Hexagonal Ti2Cu3Ag from first principles

Ti2Cu3Ag was modelled from TiCu2 (P6/mmm) by replacing 25% of the Cu by Ag in an ordered pattern.

r2SCAN: meta-GGA DFT (our DFT code), gave the structure
HSE06: hybrid DFT (our DFT code), relaxed for itself
PBEsol: plane-wave DFT (our DFT code), relaxed for itself

Computing times, on virtual CPUs of a shared AMD EPYC server
Method | k-points | One run
r2SCAN (our DFT code) | 10×10×7 | 63 s on 1 CPU
PBEsol (our DFT code) | 10×10×7 | 52 s on 1 CPU
MS1 (VASP) | 10×10×7 | not given
SCAN (VASP) | 10×10×7 | not given
HSE06 (our DFT code) | 8×8×6 | 1.7 min on 4 CPUs
HISS (our DFT code) | 8×8×6 | 86 s on 4 CPUs
RPA@r2SCAN (VASP) | n/a | not given
One run is the wall time to compute the 6-atom cell from scratch, at fixed geometry with those k-points, plus any analysis of its bands, orbitals and charges, which differs between methods. The RPA's time for a cell covers about twenty starts of its program, on the primitive cell and several k-meshes, which count as one run.

HSE06 tends to make a metal's bands too wide and its moments too large, so a GGA is often nearer to measurement. The density of states is a broadened average over interpolated bands, and can be 20% or more from the value at the Fermi level itself.

The crystal is hexagonal (P-6m2). Its primitive cell in POSCAR format:
Ti2Cu3Ag
1.0
4.3375 0 0
-2.1688 3.7564 0
0 0 5.148
Ti Ag Cu
2 1 3
Direct
0 0 0.9895
0 0 0.5105
0.3333 0.6667 0.25
0.3333 0.6667 0.75
0.6667 0.3333 0.25
0.6667 0.3333 0.75

Property | Method and value
Formation energy (eV/atom) | r2SCAN gives −0.018, HSE06 gives 0.051, PBEsol gives −0.056
Volume per atom (Å³) | r2SCAN gives 13.98, HSE06 gives 14.23, PBEsol gives 13.71
Bulk modulus (GPa) | HSE06 gives 129, PBEsol gives 147
Density of states within 0.4 eV of E_F (states/eV per atom) | r2SCAN gives 0.67, HSE06 gives 0.57, PBEsol gives 0.71
Shear modulus (GPa) | HSE06 gives 50, PBEsol gives 58
Debye temperature from elasticity (K) | HSE06 gives 352, PBEsol gives 376

It has no band gap in r2SCAN, and the states at the Fermi level are mainly Ti d. It has none in HSE06 or HISS either. The force field EAM disagrees on the shear modulus, giving 33 GPa.

At 0 K, r2SCAN finds no imaginary vibration at the zone centre. Its r2SCAN energy of mixing from TiCu2 and TiAg2 in the P6/mmm structure is +39 meV/atom. The RPA's numerical error is about 5 meV per atom in a crystal with a clear gap and 15 in one without, or at times three times that, so it doesn't resolve smaller differences. In RPA@r2SCAN (VASP), at the r2SCAN geometry, this crystal's formation energy from the elements is −0.012 eV/atom, and its energy of mixing from TiCu2 and TiAg2 in the P6/mmm structure is 9.5 meV/atom.